Relaxed structures: SrAl4

In SrAl4, every Sr atom was replaced by Ba, Ce or Eu. Each began in the structure of SrAl4, and the atoms and the lattice relaxed within its symmetry.

CeAl4 (I4/mmm), spin-polarized, relaxed in PBEsol:
{"group": "I4/mmm", "cell": {"a": 4.189, "c": 11.308}, "sites": [["Al", "4d", 0, 0.5, 0.25], ["Al", "4e", 0, 0, 0.3899], ["Ce", "2a", 0, 0, 0]]}

EuAl4 (I4/mmm), spin-polarized, relaxed in PBEsol:
{"group": "I4/mmm", "cell": {"a": 4.274, "c": 11.184}, "sites": [["Al", "4d", 0, 0.5, 0.25], ["Al", "4e", 0, 0, 0.3876], ["Eu", "2a", 0, 0, 0]]}
